La5Ge4 (C2/m)

This crystal was built from La5Si4 (C2/m) by replacing Si by Ge.

Structure relaxed by r2SCAN in a DFT program. Also run on that structure: the hybrid HSE06. Relaxed separately: PBEsol and the machine-learned potential PET-OMAD-S.

Computing times, on virtual CPUs of a shared AMD EPYC server
Method | k-points | One run
r2SCAN | 8×8×4 | 2.6 min on 1 CPU
PBEsol | 8×8×4 | 1.8 min on 1 CPU
HSE06 | 8×8×4 | 58 s on 12 CPUs
HISS | 8×8×4 | 60 s on 12 CPUs
PET-OMAD-S | n/a | under 1 s on 1 CPU
One run is the wall time to compute the 9-atom cell from scratch, at fixed geometry with those k-points, plus any analysis of its bands, orbitals and charges, which differs between methods.

HSE06 tends to make a metal's bands too wide and its moments too large, so a GGA is often nearer to measurement. The density of states is a broadened average over interpolated bands, and can be 20% or more from the value at the Fermi level itself.

{"space_group": "C2/m (No. 12)", "abc_angstrom": [11.435, 4.575, 10.453], "angles": [90, 111.61, 90], "sites": [["Ge", "4i", 0.3683, 0, 0.3817], ["Ge", "4i", 0.4491, 0, 0.1718], ["La", "2a", 0, 0, 0], ["La", "4i", 0.0957, 0, 0.3934], ["La", "4i", 0.75, 0, 0.1651]]}

Property | r2SCAN | HSE06 | PBEsol | PET-OMAD-S
Formation energy (eV/atom) | −0.874 | n/a | −0.805 | −0.820
Volume per atom (Å³) | 28.24 | n/a | 26.87 | 26.83
Bulk modulus (GPa) | n/a | n/a | n/a | 53
Density of states at E_F (states/eV per atom) | 0.61 | 0.48 | 0.78 | n/a
Highest phonon at Γ (cm⁻¹) | n/a | n/a | 184 | 172

It has no band gap in r2SCAN, and the states at the Fermi level are mainly La d. It has none in HSE06 or HISS either.

At 0 K, PBEsol finds no imaginary vibration at the zone centre.